Relaxed structures: Ge4SeTe3

In Ge4SeTe3, every Ge atom was replaced by Cd, Sn or Pb. Each began in the structure of Ge4SeTe3, and the atoms and the lattice relaxed within its symmetry.

Cd4SeTe3 (P4/mmm), unstable to distortion according to a learned potential, relaxed in PBEsol (GPAW):
{"group": "P4/mmm", "cell": {"a": 4.168, "c": 11.841}, "sites": [["Cd", "1a", 0, 0, 0], ["Cd", "1b", 0, 0, 0.5], ["Cd", "2h", 0.5, 0.5, 0.238], ["Se", "1c", 0.5, 0.5, 0], ["Te", "1d", 0.5, 0.5, 0.5], ["Te", "2g", 0, 0, 0.2457]]}

Sn4SeTe3 (P4/mmm), held on the lattice of Ge4SeTe3, relaxed in r2SCAN (VASP):
{"group": "P4/mmm", "cell": {"a": 4.168, "c": 11.786}, "sites": [["Se", "1c", 0.5, 0.5, 0], ["Sn", "1a", 0, 0, 0], ["Sn", "1b", 0, 0, 0.5], ["Sn", "2h", 0.5, 0.5, 0.2416], ["Te", "1d", 0.5, 0.5, 0.5], ["Te", "2g", 0, 0, 0.2507]]}

Sn4SeTe3 (P4/mmm), held on the lattice of Ge4SeTe3, relaxed in PBEsol (GPAW):
{"group": "P4/mmm", "cell": {"a": 4.116, "c": 11.644}, "sites": [["Se", "1c", 0.5, 0.5, 0], ["Sn", "1a", 0, 0, 0], ["Sn", "1b", 0, 0, 0.5], ["Sn", "2h", 0.5, 0.5, 0.2413], ["Te", "1d", 0.5, 0.5, 0.5], ["Te", "2g", 0, 0, 0.2511]]}
